Trigonal ScGe2SbS5 from first principles

This crystal was built from ScGe2SbTe5 (P3m1; itself made from Ge2Sb2Te5 by substitution) by replacing Te by S.

Method
rVV10: plane-wave DFT (VASP), gave the structure
r2SCAN0: hybrid DFT (our DFT code), at the rVV10 geometry

Computing times, on virtual CPUs of a shared Intel Xeon (Granite Rapids) server
Method | k-points | One run
rVV10 (VASP) | 8×8×2 | not given
r2SCAN0 (our DFT code) | 4×4×1 | 2.2 min on 1 CPU
One run is the wall time to compute the 9-atom cell from scratch, at fixed geometry with those k-points, plus any analysis of its bands, orbitals and charges, which differs between methods.

The r2SCAN0 k-mesh misses a band edge, which was reached by a step of 0.37 eV along the rVV10 bands. The formation energy's elemental references include the S8 molecule. The geometry comes from the rVV10 functional, which tends to make lattice constants too large, by up to about 3%.

Structure
The crystal is trigonal (P3m1). Its primitive cell in JSON:
{"lattice_angstrom": [[3.8637, 0.0, 0.0], [-1.9319, 3.3461, 0.0], [0.0, 0.0, 15.4604]], "species": ["Sc", "Ge", "Ge", "Sb", "S", "S", "S", "S", "S"], "fractional": [[0.0, 0.0, 0.322], [0.3333, 0.6667, 0.8974], [0.6667, 0.3333, 0.1055], [0.0, 0.0, 0.6723], [0.0, 0.0, 0.0075], [0.6667, 0.3333, 0.8004], [0.3333, 0.6667, 0.2168], [0.3333, 0.6667, 0.5781], [0.6667, 0.3333, 0.3999]]}

Sc has 6 S at 2.54 to 2.76 Å; Ge has 6 S at 2.69 to 2.82 Å; Sb has 6 S at 2.66 to 2.98 Å.

Properties
Method | Band gap (eV) | Formation energy (eV/atom) | Volume per atom (Å³) | Harmonic-mean hole mass (m_e)
rVV10 | 0.83 | −0.820 | 22.21 | 1.30
r2SCAN0 | 1.81 | n/a | n/a | n/a

In rVV10 the gap is indirect; the conduction edge is mainly Ge p, S p and Sb p.